Relaxed structures: Ge2SeTe

Biaxial strain was applied to a sheet of Ge2SeTe in its plane. Positive strain is tensile. Only the atoms relaxed in the strained cells.

A sheet of Ge2SeTe, relaxed in LDA (CP2K):
8
Lattice="4.0093 0 0 0 4.1795 0 0 0 21.7902" pbc="T T F"
Se 3.007 1.034 6.581
Ge 1.002 3.506 6.684
Ge 3.007 1.236 9.097
Te 1.002 3.167 9.411
Te 3.007 1.012 12.379
Ge 1.002 2.943 12.693
Ge 3.007 0.674 15.106
Se 1.002 3.146 15.21

A sheet of Ge2SeTe, +0.5% biaxial strain in its plane, relaxed in r2SCAN+rVV10 (VASP):
8
Lattice="4.0538 0 0 0 4.3716 0 0 0 21.7902" pbc="T T F"
Se 3.04 1.052 6.52
Ge 1.013 3.741 6.562
Ge 3.04 1.356 9.032
Te 1.013 3.279 9.281
Te 3.04 1.093 12.509
Ge 1.013 3.016 12.758
Ge 3.04 0.63 15.228
Se 1.013 3.32 15.27

A sheet of Ge2SeTe, +0.5% biaxial strain in its plane, relaxed in rev-vdW-DF2 (VASP):
8
Lattice="4.102 0 0 0 4.3195 0 0 0 21.7902" pbc="T T F"
Se 3.077 1.046 6.508
Ge 1.026 3.648 6.587
Ge 3.077 1.285 9.07
Te 1.026 3.249 9.349
Te 3.077 1.07 12.441
Ge 1.026 3.035 12.721
Ge 3.077 0.671 15.203
Se 1.026 3.273 15.282

A sheet of Ge2SeTe, +0.5% biaxial strain in its plane, relaxed in LDA (CP2K):
8
Lattice="4.0297 0 0 0 4.2003 0 0 0 21.7902" pbc="T T F"
Se 3.022 1.037 6.582
Ge 1.007 3.535 6.682
Ge 3.022 1.25 9.097
Te 1.007 3.181 9.404
Te 3.022 1.019 12.386
Ge 1.007 2.95 12.693
Ge 3.022 0.665 15.108
Se 1.007 3.163 15.208

A sheet of Ge2SeTe, +1% biaxial strain in its plane, relaxed in r2SCAN+rVV10 (VASP):
8
Lattice="4.074 0 0 0 4.3934 0 0 0 21.7902" pbc="T T F"
Se 3.055 1.039 6.522
Ge 1.018 3.755 6.556
Ge 3.055 1.354 9.032
Te 1.018 3.274 9.27
Te 3.055 1.119 12.52
Ge 1.018 3.039 12.758
Ge 3.055 0.638 15.234
Se 1.018 3.354 15.268

A sheet of Ge2SeTe, +1% biaxial strain in its plane, relaxed in rev-vdW-DF2 (VASP):
8
Lattice="4.1224 0 0 0 4.341 0 0 0 21.7902" pbc="T T F"
Se 3.092 1.049 6.507
Ge 1.031 3.676 6.582
Ge 3.092 1.302 9.065
Te 1.031 3.264 9.339
Te 3.092 1.077 12.452
Ge 1.031 3.039 12.725
Ge 3.092 0.665 15.208
Se 1.031 3.292 15.283

A sheet of Ge2SeTe, +1% biaxial strain in its plane, relaxed in LDA (CP2K):
8
Lattice="4.0498 0 0 0 4.2212 0 0 0 21.7902" pbc="T T F"
Se 3.037 1.042 6.585
Ge 1.012 3.566 6.681
Ge 3.037 1.267 9.097
Te 1.012 3.197 9.398
Te 3.037 1.024 12.392
Ge 1.012 2.955 12.694
Ge 3.037 0.655 15.109
Se 1.012 3.179 15.205

A sheet of Ge2SeTe, +2% biaxial strain in its plane, relaxed in r2SCAN+rVV10 (VASP):
8
Lattice="4.1143 0 0 0 4.4369 0 0 0 21.7902" pbc="T T F"
Se 3.086 1.041 6.527
Ge 1.029 3.809 6.55
Ge 3.086 1.383 9.028
Te 1.029 3.301 9.252
Te 3.086 1.136 12.539
Ge 1.029 3.054 12.762
Ge 3.086 0.628 15.24
Se 1.029 3.395 15.264

A sheet of Ge2SeTe, +2% biaxial strain in its plane, relaxed in rev-vdW-DF2 (VASP):
8
Lattice="4.1632 0 0 0 4.3839 0 0 0 21.7902" pbc="T T F"
Se 3.122 1.035 6.509
Ge 1.041 3.715 6.576
Ge 3.122 1.316 9.06
Te 1.041 3.273 9.321
Te 3.122 1.111 12.47
Ge 1.041 3.068 12.73
Ge 3.122 0.669 15.214
Se 1.041 3.349 15.281

A sheet of Ge2SeTe, +2% biaxial strain in its plane, relaxed in LDA (CP2K):
8
Lattice="4.0899 0 0 0 4.263 0 0 0 21.7902" pbc="T T F"
Se 3.067 1.064 6.59
Ge 1.022 3.64 6.679
Ge 3.067 1.312 9.095
Te 1.022 3.241 9.386
Te 3.067 1.022 12.405
Ge 1.022 2.951 12.695
Ge 3.067 0.623 15.111
Se 1.022 3.199 15.201
